Relaxed structures: NbNi2Te2Se

Sheets with different numbers of layers were taken from layered NbNi2Te2Se, stacked as in the bulk. Each sheet stands free in vacuum, and its atoms and in-plane lattice relaxed.

NbNi2Te2Se (P21/m), relaxed in rVV10:
{"group": "P2_1/m", "cell": {"a": 7.573, "b": 3.6, "c": 10.143, "beta": 105.66}, "sites": [["Nb", "2e", 0.2201, 0.75, 0.6933], ["Ni", "2e", 0.0494, 0.75, 0.43], ["Ni", "2e", 0.4026, 0.25, 0.9092], ["Se", "2e", 0.2704, 0.25, 0.5048], ["Te", "2e", 0.048, 0.25, 0.8354], ["Te", "2e", 0.4108, 0.25, 0.1707]]}

A sheet of NbNi2Te2Se (P21/m), 1 layer, relaxed in r2SCAN+D3(BJ):
12
Lattice="10.7217 0 0 0 3.5341 0 0 0 16.9014" pbc="T T F"
Te 1.062 2.651 6.54
Se 4.591 0.884 6.699
Te 8.119 2.651 6.703
Ni 3.342 2.651 7.667
Nb 5.878 2.651 8.25
Ni 10.072 2.651 8.419
Ni 8.068 0.884 8.483
Nb 1.54 0.884 8.652
Ni 4.076 0.884 9.234
Te 10.02 0.884 10.198
Se 2.826 2.651 10.203
Te 6.356 0.884 10.362

A sheet of NbNi2Te2Se (P21/m), 1 layer, relaxed in rVV10:
12
Lattice="10.8536 0 0 0 3.5648 0 0 0 16.9014" pbc="T T F"
Te 1.069 2.674 6.498
Se 4.68 0.891 6.631
Te 8.217 2.674 6.646
Ni 3.384 2.674 7.648
Nb 5.954 2.674 8.244
Ni 10.195 2.674 8.419
Ni 8.168 0.891 8.482
Nb 1.555 0.891 8.657
Ni 4.125 0.891 9.253
Te 10.145 0.891 10.256
Se 2.829 2.674 10.27
Te 6.44 0.891 10.403

A sheet of NbNi2Te2Se (P21/m), 2 layers, relaxed in r2SCAN+D3(BJ):
24
Lattice="10.7364 0 0 0 3.5392 0 0 0 23.6899" pbc="T T F"
Te 1.066 2.654 6.567
Se 4.585 0.885 6.74
Te 8.113 2.654 6.73
Ni 3.344 2.654 7.713
Nb 5.875 2.654 8.285
Ni 10.072 2.654 8.432
Ni 8.073 0.885 8.506
Nb 1.541 0.885 8.674
Ni 4.072 0.885 9.288
Te 10.031 0.885 10.198
Se 2.805 2.654 10.237
Te 6.365 0.885 10.383
Te 8.491 2.654 13.307
Se 1.314 0.885 13.453
Te 4.825 2.654 13.491
Ni 0.047 2.654 14.402
Nb 2.578 2.654 15.015
Ni 6.783 2.654 15.184
Ni 4.784 0.885 15.258
Nb 8.98 0.885 15.405
Ni 0.775 0.885 15.976
Te 6.743 0.885 16.959
Se 10.271 2.654 16.95
Te 3.053 0.885 17.123

A sheet of NbNi2Te2Se (P21/m), 2 layers, relaxed in rVV10:
24
Lattice="10.8805 0 0 0 3.5722 0 0 0 23.6899" pbc="T T F"
Te 1.083 2.679 6.467
Se 4.688 0.893 6.612
Te 8.228 2.679 6.619
Ni 3.398 2.679 7.632
Nb 5.964 2.679 8.22
Ni 10.216 2.679 8.376
Ni 8.189 0.893 8.45
Nb 1.568 0.893 8.62
Ni 4.13 0.893 9.245
Te 10.179 0.893 10.2
Se 2.818 2.679 10.25
Te 6.458 0.893 10.368
Te 8.597 2.679 13.321
Se 1.356 0.893 13.44
Te 4.876 2.679 13.49
Ni 0.044 2.679 14.445
Nb 2.607 2.679 15.07
Ni 6.866 2.679 15.24
Ni 4.839 0.893 15.314
Nb 9.091 0.893 15.47
Ni 0.777 0.893 16.058
Te 6.827 0.893 17.071
Se 10.367 2.679 17.078
Te 3.092 0.893 17.223
